Relaxed structures: MgCd4S2Se3

In MgCd4S2Se3, one Cd atom in 12 (site 2 of 4) was replaced by Li, Zn or In. All runs used one cell of 30 atoms, in which the atoms and the lattice relaxed.

MgCd4S2Se3 (Cm), relaxed in r2SCAN:
{"group": "Cm", "cell": {"a": 7.33, "b": 4.232, "c": 17.506, "beta": 98.05}, "sites": [["Cd", "2a", 0.0006, 0, 0.0015], ["Cd", "2a", 0.0975, 0.5, 0.7925], ["Cd", "2a", 0.2002, 0, 0.6003], ["Cd", "2a", 0.4035, 0, 0.2107], ["Mg", "2a", 0.2986, 0.5, 0.3957], ["S", "2a", 0.2489, 0, 0.747], ["S", "2a", 0.4526, 0, 0.3578], ["Se", "2a", 0.0514, 0, 0.1544], ["Se", "2a", 0.1486, 0.5, 0.9458], ["Se", "2a", 0.3481, 0.5, 0.5442]]}

MgCd4S2Se3 (Cm), relaxed in PBEsol:
{"group": "Cm", "cell": {"a": 7.282, "b": 4.204, "c": 17.348, "beta": 98.08}, "sites": [["Cd", "2a", 0.0966, 0.5, 0.7896], ["Cd", "2a", 0.2996, 0.5, 0.3992], ["Cd", "2a", 0.4026, 0, 0.2077], ["Cd", "2a", 0.4995, 0.5, 0.9987], ["Mg", "2a", 0.2015, 0, 0.6047], ["S", "2a", 0.0475, 0.5, 0.6426], ["S", "2a", 0.2509, 0.5, 0.2525], ["Se", "2a", 0.1516, 0, 0.455], ["Se", "2a", 0.3514, 0, 0.0542], ["Se", "2a", 0.4487, 0.5, 0.8458]]}

MgCd4S2Se3 (Cm), relaxed in r2SCAN+D3(BJ)-ATM:
{"group": "Cm", "cell": {"a": 7.299, "b": 4.214, "c": 17.437, "beta": 98.05}, "sites": [["Cd", "2a", 0.0964, 0.5, 0.789], ["Cd", "2a", 0.2998, 0.5, 0.3997], ["Cd", "2a", 0.4026, 0, 0.2076], ["Cd", "2a", 0.4994, 0.5, 0.9984], ["Mg", "2a", 0.2014, 0, 0.6044], ["S", "2a", 0.0473, 0.5, 0.6419], ["S", "2a", 0.2511, 0.5, 0.253], ["Se", "2a", 0.152, 0, 0.456], ["Se", "2a", 0.3514, 0, 0.0543], ["Se", "2a", 0.4486, 0.5, 0.8456]]}

Li substituting for Cd (site 2 of 4) in MgCd4S2Se3 (Cm), 1 in 12, relaxed in r2SCAN:
30
Lattice="-6.2945 3.6363 -0.0021 6.2926 3.6331 0.0041 -2.1058 -1.2158 -17.3802" pbc="T T T"
Se -4.2 2.422 -14.724
Se -0.006 2.42 -14.722
Se 4.191 2.42 -14.72
Cd -2.105 1.208 -13.709
Cd 2.092 1.209 -13.709
Cd -0.005 4.842 -13.709
S -2.103 1.209 -11.166
S 2.092 1.208 -11.165
S -0.007 4.843 -11.165
Mg -0.006 -0.004 -10.482
Mg -2.105 3.632 -10.482
Mg 2.09 3.63 -10.48
Se -6.296 3.633 -7.913
Se -2.102 3.635 -7.911
Se 2.091 3.631 -7.909
Cd -4.199 2.42 -6.839
Cd -0.007 2.419 -6.836
Cd 4.19 2.421 -6.835
S -4.154 2.397 -4.354
S -0.048 2.396 -4.351
S 4.193 2.473 -4.35
Li -2.102 1.21 -3.676
Cd 2.094 1.209 -3.681
Cd -0.005 4.844 -3.681
Se -2.097 1.213 -1.069
Se 2.098 1.211 -0.96
Se -0.001 4.847 -0.96
Cd -0.045 0.025 -0.002
Cd -2.099 3.583 -0.002
Cd 2.14 3.659 -0.001

Li substituting for Cd (site 2 of 4) in MgCd4S2Se3 (Cm), 1 in 12, relaxed in PBEsol:
30
Lattice="-6.2548 3.6139 -0.0027 6.2525 3.6099 0.0055 -2.0953 -1.2097 -17.2086" pbc="T T T"
Se -4.176 2.405 -14.584
Se -0.007 2.404 -14.581
Se 4.162 2.403 -14.578
Cd -2.093 1.2 -13.582
Cd 2.076 1.199 -13.58
Cd -0.009 4.811 -13.58
S -2.092 1.201 -11.063
S 2.077 1.199 -11.061
S -0.009 4.812 -11.061
Mg -0.008 -0.005 -10.384
Mg -2.094 3.608 -10.384
Mg 2.075 3.606 -10.382
Se -0.005 -0.002 -7.814
Se -2.09 3.61 -7.814
Se 2.079 3.609 -7.812
Cd -4.177 2.407 -6.762
Cd -0.005 2.405 -6.758
Cd -2.092 6.015 -6.759
S -4.131 2.384 -4.296
S -0.046 2.382 -4.292
S 4.166 2.453 -4.29
Li -2.09 1.202 -3.657
Cd 2.08 1.201 -3.645
Cd -0.006 4.814 -3.645
Se -2.084 1.205 -1.072
Se 2.085 1.204 -0.949
Se -0.001 4.817 -0.949
Cd -0.047 0.026 -0.01
Cd -2.086 3.558 -0.01
Cd 2.128 3.637 -0.008

Li substituting for Cd (site 2 of 4) in MgCd4S2Se3 (Cm), 1 in 12, relaxed in r2SCAN+D3(BJ)-ATM:
30
Lattice="-6.2662 3.6203 -0.0023 6.264 3.6165 0.0046 -2.0973 -1.2109 -17.3025" pbc="T T T"
Se -4.181 2.409 -14.661
Se -0.004 2.411 -14.659
Se 4.17 2.41 -14.657
Cd -2.094 1.204 -13.645
Cd 2.083 1.202 -13.645
Cd -0.007 4.822 -13.645
S -2.094 1.204 -11.112
S -4.184 4.821 -11.115
S -0.008 4.822 -11.112
Mg -6.272 3.616 -10.437
Mg -2.096 3.616 -10.435
Mg 2.08 3.613 -10.434
Se -6.267 3.616 -7.878
Se -2.094 3.621 -7.876
Se 2.079 3.613 -7.874
Cd -4.18 2.408 -6.804
Cd -0.01 2.407 -6.801
Cd 4.17 2.412 -6.799
S -4.128 2.381 -4.327
S -0.057 2.38 -4.324
S 4.173 2.47 -4.322
Li -2.094 1.204 -3.665
Cd 2.084 1.203 -3.664
Cd -0.006 4.822 -3.664
Se -2.088 1.207 -1.085
Se 2.089 1.206 -0.957
Se 0 4.825 -0.957
Cd -0.049 0.028 -0.006
Cd -2.09 3.562 -0.006
Cd 2.135 3.645 -0.004

Zn substituting for Cd (site 2 of 4) in MgCd4S2Se3 (Cm), 1 in 12, relaxed in r2SCAN:
30
Lattice="-6.3079 3.6417 -0.0007 6.308 3.6419 0.0014 -2.1054 -1.2156 -17.2602" pbc="T T T"
Se -4.205 2.415 -14.631
Se 0.005 2.43 -14.631
Se 4.195 2.435 -14.63
Cd -2.098 1.216 -13.624
Cd -4.207 4.847 -13.637
Cd -0.008 4.858 -13.636
S -2.103 1.214 -11.075
S -4.207 4.852 -11.09
S -0.004 4.856 -11.089
Mg -6.306 3.638 -10.411
Mg -2.105 3.645 -10.41
Mg 2.097 3.638 -10.416
Se -6.285 3.627 -7.839
Se 2.077 3.627 -7.842
Se -2.104 3.669 -7.838
Cd -4.176 2.408 -6.843
Cd -0.031 2.41 -6.842
Cd 4.203 2.463 -6.842
S -4.083 2.356 -4.301
S -0.123 2.357 -4.3
S 4.205 2.569 -4.3
Zn -2.103 1.214 -3.604
Cd 2.102 1.213 -3.585
Cd -0.001 4.856 -3.585
Se -2.104 1.213 -1.117
Se -4.204 4.855 -0.943
Se 0 4.857 -0.942
Cd -0.037 0.023 -0.018
Cd -2.102 3.598 -0.018
Cd 2.139 3.663 -0.018

Zn substituting for Cd (site 2 of 4) in MgCd4S2Se3 (Cm), 1 in 12, relaxed in PBEsol:
30
Lattice="-6.267 3.618 -0.001 6.2673 3.6184 0.002 -2.0932 -1.2085 -17.1092" pbc="T T T"
Se -4.179 2.399 -14.506
Se 0.003 2.414 -14.505
Se 4.167 2.418 -14.504
Cd -2.086 1.208 -13.51
Cd -4.181 4.815 -13.523
Cd -0.009 4.826 -13.522
S -2.09 1.205 -10.986
S -4.181 4.82 -11.001
S -0.005 4.824 -11
Mg -6.266 3.614 -10.328
Mg -2.092 3.621 -10.327
Mg 2.082 3.614 -10.333
Se -6.245 3.603 -7.758
Se -2.091 3.645 -7.757
Se 2.063 3.603 -7.761
Cd -4.15 2.392 -6.776
Cd -0.031 2.394 -6.774
Cd 4.175 2.447 -6.774
S -4.061 2.344 -4.257
S -0.118 2.344 -4.255
S 4.177 2.548 -4.255
Zn -2.09 1.206 -3.575
Cd 2.089 1.205 -3.557
Cd -0.001 4.824 -3.557
Se -2.09 1.205 -1.103
Se -4.177 4.823 -0.934
Se 0 4.825 -0.933
Cd -0.036 0.022 -0.021
Cd -2.088 3.576 -0.021
Cd 2.123 3.638 -0.02

Zn substituting for Cd (site 2 of 4) in MgCd4S2Se3 (Cm), 1 in 12, relaxed in r2SCAN+D3(BJ)-ATM:
30
Lattice="-6.2809 3.6261 -0.0007 6.281 3.6264 0.0014 -2.0965 -1.2104 -17.1915" pbc="T T T"
Se -4.186 2.404 -14.573
Se 0.005 2.42 -14.573
Se 4.176 2.425 -14.572
Cd -2.089 1.211 -13.565
Cd -4.189 4.826 -13.579
Cd -0.009 4.838 -13.578
S -2.094 1.209 -11.026
S -4.189 4.831 -11.042
S -0.004 4.835 -11.041
Mg -6.279 3.623 -10.371
Mg -2.096 3.63 -10.37
Mg 2.088 3.623 -10.376
Se -6.258 3.611 -7.81
Se 2.068 3.611 -7.814
Se -2.095 3.653 -7.81
Cd -4.158 2.398 -6.815
Cd -0.031 2.4 -6.814
Cd 4.185 2.452 -6.814
S -4.065 2.346 -4.284
S -0.122 2.347 -4.282
S 4.187 2.559 -4.282
Zn -2.094 1.208 -3.591
Cd 2.093 1.208 -3.574
Cd -0.001 4.835 -3.574
Se -2.095 1.208 -1.116
Se -4.186 4.834 -0.941
Se 0 4.836 -0.941
Cd -0.038 0.023 -0.017
Cd -2.092 3.582 -0.017
Cd 2.13 3.647 -0.017

In substituting for Cd (site 2 of 4) in MgCd4S2Se3 (Cm), 1 in 12, relaxed in r2SCAN:
30
Lattice="-6.3795 3.6853 0 6.3776 3.6821 0 -2.126 -1.2274 -17.364" pbc="T T T"
Cd -0.02 2.444 -17.313
Cd -4.252 2.48 -17.313
Cd -2.107 6.129 -17.313
Se -4.251 2.453 -14.667
Se 0.004 2.459 -14.667
Se 4.249 2.458 -14.667
Cd -2.122 1.231 -13.7
Cd -4.253 4.908 -13.701
Cd -0.005 4.914 -13.701
S -2.125 1.229 -11.142
S 2.127 1.228 -11.143
S -0.001 4.912 -11.143
Mg 0.001 0 -10.506
Mg -2.127 3.685 -10.506
Mg 2.125 3.683 -10.507
Se -6.379 3.684 -7.921
Se -2.129 3.685 -7.921
Se 2.122 3.681 -7.921
Cd -4.254 2.455 -6.977
Cd -0.005 2.453 -6.977
Cd 4.25 2.455 -6.977
S -4.25 2.455 -4.403
S -0.005 2.453 -4.403
S 4.252 2.458 -4.403
In -2.128 1.227 -3.603
Cd 2.125 1.227 -3.593
Cd -0.002 4.911 -3.593
Se -2.125 1.229 -0.929
Se 2.127 1.228 -0.936
Se 0 4.913 -0.936

In substituting for Cd (site 2 of 4) in MgCd4S2Se3 (Cm), 1 in 12, relaxed in PBEsol:
30
Lattice="-6.3397 3.6622 0.0003 6.338 3.6593 -0.0005 -2.1116 -1.2191 -17.1949" pbc="T T T"
Cd -0.022 2.428 -17.149
Cd -4.225 2.468 -17.149
Cd -2.091 6.09 -17.149
Se -4.224 2.437 -14.527
Se 0.006 2.444 -14.527
Se 4.222 2.444 -14.527
Cd -2.106 1.225 -13.573
Cd -4.226 4.876 -13.575
Cd -0.005 4.885 -13.575
S -2.111 1.222 -11.039
S 2.114 1.22 -11.041
S 0 4.882 -11.041
Mg 0.002 0 -10.415
Mg -2.113 3.662 -10.415
Mg 2.113 3.661 -10.417
Se -6.337 3.66 -7.829
Se -2.115 3.665 -7.829
Se 2.107 3.657 -7.831
Cd -4.223 2.438 -6.904
Cd -0.007 2.437 -6.903
Cd 4.224 2.444 -6.904
S -4.225 2.441 -4.352
S -0.002 2.44 -4.352
S 4.226 2.441 -4.353
In -2.114 1.22 -3.565
Cd 2.112 1.219 -3.561
Cd -0.002 4.881 -3.561
Se -2.113 1.221 -0.909
Se 2.113 1.22 -0.926
Se -0.001 4.881 -0.926

In substituting for Cd (site 2 of 4) in MgCd4S2Se3 (Cm), 1 in 12, relaxed in r2SCAN+D3(BJ)-ATM:
30
Lattice="-6.3517 3.6697 -0.0001 6.3495 3.6659 0.0002 -2.117 -1.2222 -17.2976" pbc="T T T"
Cd -0.02 2.434 -17.245
Cd -4.234 2.47 -17.245
Cd -2.098 6.103 -17.245
Se -4.233 2.443 -14.61
Se 0.004 2.448 -14.61
Se 4.231 2.447 -14.61
Cd -2.112 1.226 -13.643
Cd -4.235 4.887 -13.644
Cd -0.005 4.893 -13.644
S -2.116 1.224 -11.095
S 2.117 1.222 -11.096
S -0.001 4.891 -11.096
Mg 0 0 -10.468
Mg -2.118 3.669 -10.468
Mg 2.116 3.667 -10.469
Se -6.352 3.668 -7.895
Se -2.12 3.669 -7.895
Se 2.112 3.665 -7.894
Cd -4.236 2.444 -6.951
Cd -0.005 2.443 -6.951
Cd 4.23 2.444 -6.951
S -4.234 2.447 -4.389
S -0.004 2.443 -4.388
S 4.233 2.444 -4.389
In -2.12 1.222 -3.59
Cd 2.115 1.222 -3.58
Cd -0.003 4.889 -3.58
Se -2.116 1.224 -0.924
Se 2.118 1.223 -0.935
Se 0 4.892 -0.935
